Relaxed structures: AgReO4

In AgReO4, every Ag atom was replaced by Na, Cu or Au. Each began in the structure of AgReO4, and the atoms and the lattice relaxed within its symmetry.

AgReO4 (I41/a), relaxed in PBEsol (VASP):
{"group": "I4_1/a", "origin": 2, "cell": {"a": 5.341, "c": 11.32}, "sites": [["Ag", "4a", 0, 0.25, 0.125], ["O", "16f", 0.1397, 0.4833, 0.7128], ["Re", "4b", 0, 0.25, 0.625]]}

AgReO4 (I41/a), relaxed in PBEsol+U (SIESTA):
{"group": "I4_1/a", "origin": 2, "cell": {"a": 5.266, "c": 11.453}, "sites": [["Ag", "4a", 0, 0.25, 0.125], ["O", "16f", 0.1427, 0.4852, 0.711], ["Re", "4b", 0, 0.25, 0.625]]}

NaReO4 (I41/a), relaxed in PBEsol+U (SIESTA):
{"group": "I4_1/a", "origin": 2, "cell": {"a": 5.322, "c": 11.528}, "sites": [["Na", "4a", 0, 0.25, 0.125], ["O", "16f", 0.1384, 0.4825, 0.7103], ["Re", "4b", 0, 0.25, 0.625]]}

CuReO4 (Fd-3m), relaxed in PBEsol (VASP):
{"group": "Fd-3m", "origin": 2, "cell": {"a": 8.58}, "sites": [["Cu", "8b", 0.125, 0.125, 0.625], ["O", "32e", 0.0064, 0.0064, 0.2436], ["Re", "8a", 0.125, 0.125, 0.125]]}

CuReO4 (started in Fd-3m), relaxed in PBEsol+U (SIESTA):
{"group": "I4_1/amd", "origin": 2, "cell": {"a": 6.132, "c": 8.669}, "sites": [["Cu", "4a", 0, 0.25, 0.875], ["O", "16h", 0, 0.0176, 0.2588], ["Re", "4b", 0, 0.25, 0.375]]}

AuReO4 (I41/a), unstable to distortion according to a learned potential, relaxed in PBEsol (VASP):
{"group": "I4_1/a", "origin": 2, "cell": {"a": 5.456, "c": 10.938}, "sites": [["Au", "4a", 0, 0.25, 0.125], ["O", "16f", 0.129, 0.4815, 0.7178], ["Re", "4b", 0, 0.25, 0.625]]}

AuReO4 (I41/a), unstable to distortion according to a learned potential, relaxed in PBEsol+U (SIESTA):
{"group": "I4_1/a", "origin": 2, "cell": {"a": 5.293, "c": 11.432}, "sites": [["Au", "4a", 0, 0.25, 0.125], ["O", "16f", 0.142, 0.4846, 0.7116], ["Re", "4b", 0, 0.25, 0.625]]}

AuReO4 (I41/a), held on the lattice of AgReO4, relaxed in PBEsol (VASP):
{"group": "I4_1/a", "origin": 2, "cell": {"a": 5.341, "c": 11.32}, "sites": [["Au", "4a", 0, 0.25, 0.125], ["O", "16f", 0.1381, 0.4847, 0.7137], ["Re", "4b", 0, 0.25, 0.625]]}

AuReO4 (I41/a), held on the lattice of AgReO4, relaxed in PBEsol+U (SIESTA):
{"group": "I4_1/a", "origin": 2, "cell": {"a": 5.266, "c": 11.453}, "sites": [["Au", "4a", 0, 0.25, 0.125], ["O", "16f", 0.144, 0.4852, 0.7114], ["Re", "4b", 0, 0.25, 0.625]]}
